Relaxed structures: Mo3Te4

In Mo3Te4, one Mo atom in 12 was replaced by Cd, Ta or Au. All runs used one cell of 28 atoms, in which the atoms and the lattice relaxed.

Cd substituting for Mo in Mo3Te4 (R-3), 1 in 12, relaxed in r2SCAN:
28
Lattice="-0.0308 -5.9405 -7.8163 5.4916 -3.158 7.9763 -5.0771 -2.955 7.7838" pbc="T T T"
Te 0.254 -6.21 -5.357
Cd -0.669 -4.24 -3.348
Mo -0.758 -7.258 -3.021
Mo 1.676 -6.109 -3.036
Mo 0.786 -7.362 -0.772
Mo -1.433 -5.859 -0.79
Mo 0.961 -4.726 -0.776
Te -1.256 -3.049 -0.693
Te 2.06 -9.325 1.009
Te 0.018 -6.01 1.493
Te 3.364 -5.685 3.018
Te -2.004 -3.213 3.016
Te -1.075 -9.081 3.076
Te -3.031 -6.272 4.849
Te 1.492 -2.969 4.897
Te 2.299 -9.024 5.054
Te 0.309 -6.047 6.45
Te -1.766 -9.199 6.918
Te -1.671 -2.716 6.97
Mo -0.541 -7.338 8.717
Mo -0.368 -4.659 8.697
Te 1.64 -9.027 8.836
Mo 1.824 -6.193 8.772
Te -2.924 -5.767 8.8
Mo 0.957 -7.481 10.995
Mo -1.252 -5.941 10.97
Mo 1.179 -4.816 10.995
Te 0.226 -6.129 13.259

Cd substituting for Mo in Mo3Te4 (R-3), 1 in 12, relaxed in PBEsol:
28
Lattice="-0.0302 -5.7969 -7.6665 5.3824 -3.0703 7.8147 -4.951 -2.8578 7.6149" pbc="T T T"
Te 0.282 -6.077 -5.345
Cd -0.607 -4.136 -3.274
Mo -0.774 -7.072 -3.026
Mo 1.676 -5.967 -3.026
Mo -1.438 -5.675 -0.759
Mo 0.76 -7.22 -0.737
Mo 0.981 -4.578 -0.733
Te -1.175 -2.889 -0.67
Te 2.109 -9.068 0.971
Te 0.02 -5.856 1.511
Te -1.907 -3.167 2.918
Te -0.991 -8.766 2.976
Te 3.224 -5.555 2.962
Te -2.874 -6.06 4.747
Te 1.425 -2.949 4.808
Te 2.209 -8.708 4.964
Te 0.31 -5.887 6.247
Te -1.671 -9.007 6.74
Te -1.694 -2.648 6.794
Mo -0.56 -7.161 8.507
Mo 1.827 -6.055 8.545
Mo -0.337 -4.481 8.485
Te -2.876 -5.543 8.634
Te 1.586 -8.86 8.663
Mo 0.944 -7.303 10.79
Mo -1.239 -5.745 10.774
Mo 1.215 -4.648 10.79
Te 0.24 -5.925 13.042

Cd substituting for Mo in Mo3Te4 (R-3), 1 in 12, relaxed in HSE06:
28
Lattice="-0.0374 -5.8604 -7.8014 5.5003 -3.1382 7.983 -5.0005 -2.8946 7.7487" pbc="T T T"
Te 0.295 -6.131 -5.322
Cd -0.654 -4.147 -3.349
Mo -0.719 -7.167 -3.009
Mo 1.694 -6.026 -3.026
Mo 0.797 -7.264 -0.779
Mo -1.411 -5.775 -0.795
Mo 0.972 -4.656 -0.779
Te -1.223 -2.983 -0.687
Te 2.099 -9.178 1.02
Te 0.013 -5.936 1.472
Te 3.347 -5.642 3.009
Te -1.976 -3.156 2.995
Te -0.996 -8.938 3.056
Te -2.937 -6.149 4.84
Te 1.506 -2.95 4.9
Te 2.339 -8.948 5.087
Te 0.357 -5.973 6.453
Te -1.696 -9.055 6.877
Te -1.639 -2.687 6.949
Mo -0.47 -7.249 8.7
Mo -0.292 -4.585 8.673
Te 1.675 -8.935 8.834
Mo 1.872 -6.114 8.774
Te -2.841 -5.685 8.789
Mo -1.173 -5.864 10.94
Mo 1.014 -7.395 10.97
Mo 1.242 -4.751 10.964
Te 0.278 -6.061 13.217

Ta substituting for Mo in Mo3Te4 (R-3), 1 in 12, relaxed in r2SCAN:
28
Lattice="-0.0255 -5.9032 -7.9066 5.3543 -3.056 8.0016 -5.1433 -2.9644 7.9004" pbc="T T T"
Te 0.039 -5.986 -5.386
Ta -0.593 -4.398 -3.207
Mo -0.809 -7.246 -3.064
Mo 1.583 -6.095 -3.102
Mo 0.704 -7.304 -0.829
Mo -1.505 -5.833 -0.796
Mo 0.91 -4.679 -0.755
Te 1.929 -9.214 1
Te -0.022 -5.935 1.473
Te -2.011 -3.205 3.016
Te -1.248 -8.968 3.085
Te 3.455 -5.674 3.05
Te -3.247 -6.223 4.922
Te 1.43 -2.977 4.92
Te 2.207 -8.749 5.005
Te 0.196 -5.995 6.555
Te -1.891 -9.124 6.966
Te -1.769 -2.694 7.01
Te 3.967 -6.088 7.088
Mo -0.726 -7.258 8.793
Mo 1.692 -6.113 8.845
Mo -0.506 -4.598 8.811
Te 1.51 -8.91 8.916
Te -3.062 -5.729 8.899
Mo 0.812 -7.417 11.118
Mo -1.388 -5.847 11.074
Mo 1.018 -4.714 11.085
Te 0.133 -5.979 13.348

Ta substituting for Mo in Mo3Te4 (R-3), 1 in 12, relaxed in PBEsol:
28
Lattice="-0.0291 -5.7352 -7.794 5.1735 -2.9677 7.8897 -5.0366 -2.9234 7.8176" pbc="T T T"
Te 0.009 -5.827 -5.337
Ta -0.589 -4.247 -3.161
Mo 1.557 -5.935 -3.062
Mo -0.862 -7.052 -3.048
Mo 0.662 -7.17 -0.778
Mo -1.525 -5.632 -0.743
Mo 0.92 -4.533 -0.743
Te -3.783 -5.805 0.942
Te 1.902 -8.964 1.037
Te 1.947 -2.612 0.997
Te -0.01 -5.785 1.491
Te -1.25 -8.66 3.034
Te 3.246 -5.522 2.965
Te -1.923 -3.213 2.982
Te -3.123 -6.07 4.907
Te 1.356 -2.973 4.879
Te 2.024 -8.443 4.974
Te 0.138 -5.863 6.443
Te -1.831 -9.021 6.888
Te -1.809 -2.647 6.897
Te 3.827 -5.838 6.988
Mo -0.809 -7.1 8.665
Mo 1.632 -6.013 8.717
Mo -0.537 -4.449 8.679
Mo 0.711 -7.289 11.008
Mo -1.439 -5.684 10.962
Mo 0.982 -4.589 10.981
Te 0.086 -5.832 13.222

Ta substituting for Mo in Mo3Te4 (R-3), 1 in 12, relaxed in HSE06:
28
Lattice="-0.0433 -5.8085 -7.8566 5.3668 -3.0537 7.9979 -5.0725 -2.9345 7.8519" pbc="T T T"
Te 0.029 -5.914 -5.341
Ta -0.553 -4.268 -3.215
Mo 1.566 -6.036 -3.079
Mo -0.79 -7.165 -3.007
Mo 0.699 -7.217 -0.807
Mo -1.482 -5.78 -0.786
Mo 0.89 -4.616 -0.721
Te 1.968 -9.084 1.018
Te -0.044 -5.843 1.488
Te -1.99 -3.184 2.992
Te -1.181 -8.828 3.098
Te 3.465 -5.628 3.058
Te -3.159 -6.134 4.919
Te 1.433 -2.991 4.903
Te 2.269 -8.676 5.032
Te 0.268 -5.958 6.553
Te -1.848 -9.002 6.926
Te -1.738 -2.707 6.988
Te 3.991 -6.038 7.088
Mo -0.662 -7.2 8.764
Mo 1.73 -6.056 8.839
Mo -0.437 -4.558 8.789
Te 1.544 -8.851 8.924
Te -2.979 -5.679 8.873
Mo -1.317 -5.78 11.033
Mo 1.065 -4.667 11.023
Mo 0.875 -7.368 11.11
Te 0.2 -5.916 13.291

Au substituting for Mo in Mo3Te4 (R-3), 1 in 12, relaxed in r2SCAN:
28
Lattice="-0.0244 -5.89 -7.7479 5.3842 -3.1291 7.9027 -5.1369 -3.0144 7.7838" pbc="T T T"
Te 0.177 -6.095 -5.284
Au -0.716 -4.379 -3.187
Mo -0.792 -7.25 -3.001
Mo 1.642 -6.07 -3.001
Te 3.25 -6.232 -0.824
Mo -1.481 -5.847 -0.758
Te -1.3 -3.03 -0.758
Mo 0.738 -7.349 -0.728
Mo 0.913 -4.69 -0.734
Te 1.963 -9.314 0.987
Te 2.073 -2.743 1.048
Te 0 -5.984 1.525
Te -1.988 -3.248 2.959
Te -1.168 -9.042 3.12
Te 3.375 -5.652 3.064
Te -3.266 -6.324 4.864
Te 1.438 -2.984 4.866
Te 2.203 -8.881 4.985
Te 0.098 -6.07 6.398
Te -1.732 -2.74 6.908
Mo -0.681 -7.36 8.714
Mo 1.693 -6.221 8.672
Mo -0.499 -4.677 8.671
Te 1.528 -9.032 8.798
Mo 0.862 -7.45 10.939
Mo 1.095 -4.801 10.92
Mo -1.354 -5.951 10.973
Te 0.186 -6.041 13.219

Au substituting for Mo in Mo3Te4 (R-3), 1 in 12, relaxed in PBEsol:
28
Lattice="-0.021 -5.7757 -7.6374 5.2362 -3.0238 7.7543 -5.0218 -2.9244 7.6508" pbc="T T T"
Te 0.178 -5.978 -5.285
Au -0.659 -4.265 -3.149
Mo -0.83 -7.089 -3.02
Mo 1.625 -5.954 -3.008
Te 3.212 -6.154 -0.853
Te -1.239 -2.882 -0.773
Mo 0.707 -7.219 -0.713
Mo -1.498 -5.674 -0.742
Mo 0.925 -4.556 -0.718
Te 1.977 -9.085 0.964
Te 1.976 -2.618 1.024
Te -0.001 -5.845 1.521
Te -1.899 -3.216 2.889
Te -1.13 -8.761 3.008
Te 3.198 -5.515 2.975
Te -3.08 -6.141 4.791
Te 1.361 -2.953 4.795
Te 2.057 -8.583 4.894
Te 0.074 -5.9 6.225
Te -1.763 -2.657 6.766
Mo -0.732 -7.174 8.519
Mo 1.669 -6.084 8.485
Mo -0.496 -4.499 8.487
Te 1.444 -8.856 8.651
Mo 0.804 -7.283 10.769
Mo -1.383 -5.755 10.799
Mo 1.089 -4.647 10.764
Te 0.142 -5.868 13.032

Au substituting for Mo in Mo3Te4 (R-3), 1 in 12, relaxed in HSE06:
28
Lattice="-0.0387 -5.8094 -7.7331 5.3859 -3.1041 7.9112 -5.0475 -2.9537 7.7445" pbc="T T T"
Te 0.191 -6.007 -5.24
Au -0.711 -4.276 -3.189
Mo -0.78 -7.158 -2.987
Mo 1.648 -5.992 -2.984
Te 3.246 -6.156 -0.831
Mo -1.459 -5.764 -0.758
Te -1.258 -2.973 -0.762
Mo 0.745 -7.254 -0.743
Mo 0.931 -4.623 -0.732
Te 2.011 -9.167 0.993
Te 2.067 -2.718 1.071
Te 0.002 -5.91 1.503
Te -1.947 -3.196 2.931
Te -1.082 -8.886 3.1
Te 3.343 -5.601 3.062
Te -3.173 -6.209 4.846
Te 1.441 -2.965 4.859
Te 2.235 -8.79 5.02
Te 0.174 -6 6.398
Te -1.694 -2.718 6.893
Mo -0.621 -7.262 8.694
Mo 1.742 -6.142 8.67
Mo -0.418 -4.609 8.659
Te 1.553 -8.938 8.789
Mo 0.914 -7.354 10.909
Mo -1.27 -5.858 10.938
Mo 1.167 -4.722 10.888
Te 0.249 -5.939 13.174
